Crystal record: VNi6In (P4/mmm)

The starting structure is a calculated one, made by putting other elements into a structure from the Materials Project or the Crystallography Open Database and relaxing it with the learned potential PET-OMat.

r2SCAN: meta-GGA DFT (our DFT code), gave the structure
HSE06: hybrid DFT (our DFT code), at the r2SCAN geometry
PBEsol: plane-wave DFT (our DFT code), relaxed for itself
PET-OMat-S: machine-learned potential, relaxed for itself

Computing times, on virtual CPUs of a shared AMD EPYC server
Method | k-points | One run
r2SCAN (our DFT code) | 10×10×5 | 59 s on 1 CPU
PBEsol (our DFT code) | 10×10×5 | 33 s on 1 CPU
SCAN (VASP) | 10×10×5 | not given
HSE06 (our DFT code) | 8×8×4 | 64 s on 4 CPUs
PET-OMat-S | n/a | under 1 s on 1 CPU
One run is the wall time to compute the 8-atom cell from scratch, at fixed geometry with those k-points, plus any analysis of its bands, orbitals and charges, which differs between methods.

The properties listed below are for a state with no moment on Ni. HSE06 tends to make a metal's bands too wide and its moments too large, so a GGA is often nearer to measurement. The density of states is a broadened average over interpolated bands, and can be 20% or more from the value at the Fermi level itself.

Property | r2SCAN | HSE06 | PBEsol | PET-OMat-S
Formation energy (eV/atom) | −0.162 | n/a | −0.208 | −0.176
Volume per atom (Å³) | 11.69 | n/a | 11.58 | 12.04
Bulk modulus (GPa) | n/a | n/a | 206 | 179
Density of states at E_F (states/eV per atom) | 0.33 | 0.15 | 0.33 | n/a
Shear modulus (GPa) | n/a | n/a | 100 | 82
Debye temperature from elasticity (K) | n/a | n/a | 481 | 440
Highest phonon at Γ (cm⁻¹) | n/a | n/a | 299 | 287

It has no band gap in r2SCAN, and the states at the Fermi level are mainly Ni d. It has none in HSE06 either.

At 0 K, r2SCAN finds no imaginary vibration in a supercell of 256 atoms.

The crystal is tetragonal, P4/mmm (No. 123), with a = 3.610 Å, c = 7.177 Å. Its sites are V 1a (0, 0, 0); Ni 1c (1/2, 1/2, 0), 1d (1/2, 1/2, 1/2), 4i (0, 1/2, 0.231); In 1b (0, 0, 1/2).